Relaxed structures: CoCl2

In CoCl2, every Co atom was replaced by Mg, Zn or Cd. Each began in the structure of CoCl2, and the atoms and the lattice relaxed within its symmetry.

MgCl2 (R-3m), relaxed in rVV10:
{"group": "R-3m", "cell": {"a": 3.658, "c": 17.406}, "sites": [["Cl", "6c", 0, 0, 0.2542], ["Mg", "3a", 0, 0, 0]]}

MgCl2 (started in R-3m), relaxed in r2SCAN+rVV10:
{"group": "C2/m", "cell": {"a": 6.276, "b": 3.624, "c": 6.206, "beta": 109.71}, "sites": [["Cl", "4i", 0.2447, 0.5, 0.2341], ["Mg", "2a", 0, 0, 0]]}

MgCl2 (C2/m), held on the lattice of CoCl2, relaxed in rVV10:
{"group": "C2/m", "cell": {"a": 6.217, "b": 3.56, "c": 6.021, "beta": 110.27}, "sites": [["Cl", "4i", 0.2498, 0.5, 0.2467], ["Mg", "2a", 0, 0, 0]]}

MgCl2 (C2/m), held on the lattice of CoCl2, relaxed in r2SCAN+rVV10:
{"group": "C2/m", "cell": {"a": 6.133, "b": 3.525, "c": 6.061, "beta": 109.78}, "sites": [["Cl", "4i", 0.2483, 0.5, 0.2435], ["Mg", "2a", 0, 0, 0]]}
